Relaxed structures: TiO2

In TiO2, one Ti atom in 8 was replaced by Zr, Er or Hf. All runs used one cell of 24 atoms, in which the atoms and the lattice relaxed.

Zr substituting for Ti in TiO2 (P21/c), 1 in 8, relaxed in PBEsol (VASP):
24
Lattice="-3.956 -0.0176 4.9856 4.8198 -4.8998 0.0021 4.8437 4.9234 -0.0135" pbc="T T T"
O 7.02 -1.294 0.149
O 2.175 -1.259 0.197
O 0.429 0.875 0.727
O 5.268 0.884 0.785
Ti 8.502 -0.254 1.033
Ti 3.69 -0.255 1.079
Ti 1.617 -2.735 1.439
Ti 1.565 2.177 1.398
O 4.81 -1.601 1.726
O 4.863 3.351 1.674
O 3.138 -3.706 2.335
O 3.058 1.174 2.305
O 2.566 3.789 2.587
O 2.627 -1.182 2.67
O 0.949 -3.33 3.223
O 0.913 1.629 3.254
Zr 4.073 2.682 3.534
Ti 4.112 -2.183 3.563
Ti 1.99 0.245 3.939
Ti -2.775 0.256 3.916
O 5.25 -0.824 4.201
O 0.462 -0.798 4.27
O -1.306 1.245 4.815
O 3.496 1.187 4.872

Hf substituting for Ti in TiO2 (P21/c), 1 in 8, relaxed in PBEsol (VASP):
24
Lattice="-3.9493 -0.0177 4.9765 4.8149 -4.8947 0.0047 4.8343 4.9139 -0.0146" pbc="T T T"
O 7.006 -1.29 0.148
O 2.174 -1.265 0.185
O 0.434 0.865 0.734
O 5.265 0.873 0.785
Ti 8.489 -0.256 1.034
Ti 3.683 -0.257 1.073
Ti 1.615 -2.727 1.437
Ti 1.566 2.177 1.398
O 4.803 -1.604 1.723
O 4.848 3.335 1.677
O 3.128 -3.704 2.334
O 3.067 1.181 2.308
O 2.567 3.773 2.587
O 2.621 -1.179 2.658
O 0.941 -3.319 3.23
O 0.91 1.623 3.249
Hf 4.065 2.674 3.521
Ti 4.106 -2.183 3.556
Ti 1.988 0.241 3.933
Ti -2.775 0.257 3.908
O 5.243 -0.827 4.195
O 0.457 -0.807 4.257
O -1.3 1.243 4.81
O 3.5 1.193 4.858
